Relaxed structures: TiRhPtAu

Films of TiRhPtAu with (100) faces were cut to different thicknesses. Each has the bulk's composition, and bare surfaces. The in-plane lattice was held at the bulk's, and all atoms relaxed.

The (100) surface of TiRhPtAu (I-4m2), 5.9 Å film, relaxed in r2SCAN:
12
Lattice="7.6486 0 0 0 3.9948 0 0 0 16.9603" pbc="T T F"
Au 0.067 1.997 6.269
Pt 1.985 0 6.529
Rh 5.862 0 6.649
Ti 3.623 1.997 6.657
Au 3.872 0 8.48
Ti 7.459 0 8.48
Rh 1.934 1.997 8.48
Pt 5.73 1.997 8.48
Rh 5.862 0 10.311
Ti 3.623 1.997 10.304
Pt 1.985 0 10.431
Au 0.067 1.997 10.691

The (100) surface of TiRhPtAu (I-4m2), 5.9 Å film, relaxed in PBEsol:
12
Lattice="7.6251 0 0 0 3.9632 0 0 0 16.9603" pbc="T T F"
Au 0.041 1.982 6.339
Pt 1.942 0 6.581
Rh 5.78 0 6.632
Ti 3.696 1.982 6.659
Au 3.853 0 8.48
Ti 7.488 0 8.48
Rh 1.953 1.982 8.48
Pt 5.726 1.982 8.48
Rh 5.78 0 10.328
Ti 3.696 1.982 10.301
Pt 1.942 0 10.379
Au 0.041 1.982 10.621

The (100) surface of TiRhPtAu (I-4m2), 7.9 Å film, relaxed in r2SCAN:
16
Lattice="7.6486 0 0 0 3.9948 0 0 0 18.9404" pbc="T T F"
Au 0.001 1.997 6.295
Pt 1.967 0 6.559
Rh 5.646 0 6.564
Ti 3.834 1.997 6.688
Ti 7.587 0 8.371
Rh 1.961 1.997 8.45
Pt 5.751 1.997 8.479
Au 3.846 0 8.562
Au 0.022 1.997 10.379
Pt 1.926 0 10.462
Rh 5.786 0 10.491
Ti 3.763 1.997 10.57
Ti 0.01 0 12.252
Rh 1.822 1.997 12.376
Pt 5.791 1.997 12.382
Au 3.825 0 12.645

The (100) surface of TiRhPtAu (I-4m2), 7.9 Å film, relaxed in PBEsol:
16
Lattice="7.6251 0 0 0 3.9632 0 0 0 18.9404" pbc="T T F"
Au 7.621 1.982 6.35
Pt 1.947 0 6.587
Rh 5.644 0 6.595
Ti 3.834 1.982 6.689
Ti 7.583 0 8.388
Rh 1.946 1.982 8.462
Pt 5.723 1.982 8.493
Au 3.827 0 8.552
Pt 1.91 0 10.447
Au 0.014 1.982 10.389
Rh 5.758 0 10.478
Ti 3.77 1.982 10.552
Ti 0.022 0 12.252
Rh 1.832 1.982 12.345
Pt 5.76 1.982 12.354
Au 3.808 0 12.591

The (100) surface of TiRhPtAu (I-4m2), 9.9 Å film, relaxed in r2SCAN:
20
Lattice="7.6486 0 0 0 3.9948 0 0 0 20.9205" pbc="T T F"
Au 7.627 1.997 6.301
Pt 1.964 0 6.545
Rh 5.593 0 6.529
Ti 3.882 1.997 6.657
Ti 0.001 0 8.419
Rh 1.909 1.997 8.441
Au 3.831 0 8.535
Pt 5.765 1.997 8.48
Pt 1.899 0 10.46
Rh 5.794 0 10.46
Au 0.024 1.997 10.46
Ti 3.801 1.997 10.46
Au 3.831 0 12.385
Pt 5.765 1.997 12.44
Ti 0.001 0 12.502
Rh 1.909 1.997 12.479
Ti 3.882 1.997 14.263
Pt 1.964 0 14.376
Rh 5.593 0 14.392
Au 7.627 1.997 14.62

The (100) surface of TiRhPtAu (I-4m2), 9.9 Å film, relaxed in PBEsol:
20
Lattice="7.6251 0 0 0 3.9632 0 0 0 20.9205" pbc="T T F"
Au 7.607 1.982 6.356
Pt 1.939 0 6.585
Rh 5.62 0 6.583
Ti 3.866 1.982 6.672
Ti 7.619 0 8.437
Au 3.815 0 8.533
Rh 1.911 1.982 8.464
Pt 5.736 1.982 8.502
Pt 1.896 0 10.46
Rh 5.76 0 10.46
Au 0.02 1.982 10.46
Ti 3.786 1.982 10.46
Au 3.815 0 12.388
Pt 5.736 1.982 12.418
Ti 7.619 0 12.484
Rh 1.911 1.982 12.457
Ti 3.866 1.982 14.249
Pt 1.939 0 14.335
Rh 5.62 0 14.337
Au 7.607 1.982 14.565

The (100) surface of TiRhPtAu (I-4m2), 11.9 Å film, relaxed in r2SCAN:
24
Lattice="7.6486 0 0 0 3.9948 0 0 0 22.9007" pbc="T T F"
Au 7.627 1.997 6.293
Pt 1.965 0 6.533
Rh 5.598 0 6.524
Ti 3.874 1.997 6.657
Ti 0 0 8.398
Rh 1.909 1.997 8.433
Au 3.83 0 8.529
Pt 5.762 1.997 8.472
Au 0.017 1.997 10.438
Pt 1.909 0 10.457
Rh 5.774 0 10.468
Ti 3.803 1.997 10.489
Ti 7.627 0 12.412
Rh 1.95 1.997 12.433
Pt 5.733 1.997 12.443
Au 3.841 0 12.463
Pt 1.937 0 14.429
Au 0.005 1.997 14.372
Rh 5.733 0 14.468
Ti 3.824 1.997 14.502
Ti 0.05 0 16.244
Rh 1.773 1.997 16.377
Pt 5.789 1.997 16.368
Au 3.803 0 16.608

The (100) surface of TiRhPtAu (I-4m2), 11.9 Å film, relaxed in PBEsol:
24
Lattice="7.6251 0 0 0 3.9632 0 0 0 22.9007" pbc="T T F"
Au 7.608 1.982 6.356
Pt 1.94 0 6.581
Rh 5.624 0 6.584
Ti 3.858 1.982 6.679
Ti 7.617 0 8.427
Au 3.815 0 8.534
Rh 1.912 1.982 8.464
Pt 5.732 1.982 8.5
Au 0.013 1.982 10.446
Pt 1.904 0 10.464
Rh 5.745 0 10.473
Ti 3.795 1.982 10.494
Ti 7.607 0 12.407
Rh 1.933 1.982 12.428
Pt 5.717 1.982 12.437
Au 3.825 0 12.455
Pt 1.919 0 14.401
Rh 5.725 0 14.437
Au 0.002 1.982 14.367
Ti 3.804 1.982 14.474
Ti 0.045 0 16.222
Rh 1.812 1.982 16.317
Pt 5.753 1.982 16.319
Au 3.796 0 16.544
